Crystal record: MgZn3STe2Se (Pmm2)

MgZn3STe2Se was derived from PbCd3SSe3 (Pmm2; itself made from CdSe by substitution) by replacing Cd by Zn, then replacing Pb by Mg, then replacing 66.7% of the Se by Te in an ordered pattern.

The geometry is from r2SCAN (our DFT code, 500 eV cutoff) under symmetry constraints. Single-point runs followed with the hybrid HSE06 (our DFT code). Values from PBEsol (our DFT code) follow a separate relaxation.

Computing times, on virtual CPUs of a shared Intel Xeon server
Method | k-points | One run
r2SCAN (our DFT code) | 6×3×5 | 3.3 min on 1 CPU
PBEsol (our DFT code) | 6×3×5 | 84 s on 2 CPUs
GLLB-SC (GPAW) | 6×3×5 | not given
MGGAC (VASP) | 6×3×5 | not given
HSE06 (our DFT code) | 4×2×3 | 3.3 min on 1 CPU
DD-RSH-CAM (our DFT code) | 4×2×3 | 4.5 min on 1 CPU
One run is the wall time to compute the 8-atom cell from scratch, at fixed geometry with those k-points, plus any analysis of its bands, orbitals and charges, which differs between methods. One run of DD-RSH-CAM (our DFT code) leaves out the run for its permittivity.

Spin-orbit coupling is left out of the properties listed below, though the crystal holds Te. The formation energy's elemental references include the S8 molecule.

The crystal is orthorhombic (Pmm2). Its primitive cell in JSON:
{"lattice_angstrom": [[4.1894, 0.0, 0.0], [0.0, 8.3647, 0.0], [0.0, 0.0, 5.8703]], "species": ["S", "Se", "Te", "Te", "Zn", "Zn", "Zn", "Mg"], "fractional": [[0.0, 0.0, 0.7408], [0.0, 0.5, 0.7717], [0.5, 0.7601, 0.2417], [0.5, 0.2399, 0.2417], [0.0, 0.7671, 0.9753], [0.0, 0.2329, 0.9753], [0.5, 0.0, 0.5281], [0.5, 0.5, 0.5254]]}

At 0 K, r2SCAN finds no imaginary vibration at the zone centre. Its r2SCAN energy of mixing from MgZn3SSe3 and MgZn3STe3 in the Pmm2 structure is +7 meV/atom.

Band gap (eV): r2SCAN gives 1.57, HSE06 gives 2.03, PBEsol gives 1.01
Formation energy (eV/atom): r2SCAN gives −0.819, PBEsol gives −0.636
Volume per atom (Å³): r2SCAN gives 25.71, PBEsol gives 25.23
Mean static permittivity: r2SCAN gives 9.6
Bulk modulus (GPa): PBEsol gives 54

In r2SCAN the gap is direct; the valence edge is mainly Te p.